Monoclinic Pt3RuSiGe3 from first principles

This crystal was derived from Pt3NiSiGe3 (Pm; itself made from PtGe by substitution) by replacing Ni by Ru.

How was it computed?
Structure relaxed by PBEsol in a DFT program. Relaxed separately: the machine-learned potential PET-OMat-S.

Computing times, on virtual CPUs of a shared Intel Xeon (Granite Rapids) server
Method | k-points | One run
PBEsol | 6×10×6 | 3.1 min on 2 CPUs
r2SCAN | 6×10×6 | 2.4 min on 2 CPUs
PET-OMat-S | n/a | under 1 s on 1 CPU
One run is the wall time to compute the 8-atom cell from scratch, at fixed geometry with those k-points, plus any analysis of its bands, orbitals and charges, which differs between methods.

The density of states is a broadened average over interpolated bands, and can be 20% or more from the value at the Fermi level itself.

Where are the atoms?
The crystal is monoclinic (Pm). Its primitive cell in POSCAR format:
Pt3RuSiGe3
1.0
5.5303 0 0.013
0 3.6252 0
0.0135 0 6.1651
Si Ru Ge Pt
1 1 3 3
Direct
0.3243 0.5 0.9282
0.4957 0.5 0.3013
0.8109 0.5 0.5777
0.1983 0 0.405
0.6759 0 0.089
0.999 0.5 0.1891
0.0023 0 0.8048
0.4936 0 0.7048

What is known of its stability?
At 0 K, PET-OMat-S finds it unstable, with imaginary vibration in a supercell of 64 atoms (down to 45i cm⁻¹).

What does the calculation predict?
Property | PBEsol | PET-OMat-S
Formation energy (eV/atom) | −0.548 | −0.485
Volume per atom (Å³) | 15.45 | 16.02
Bulk modulus (GPa) | n/a | 160
Density of states at E_F (states/eV per atom) | 0.21 | n/a

It has no band gap in PBEsol.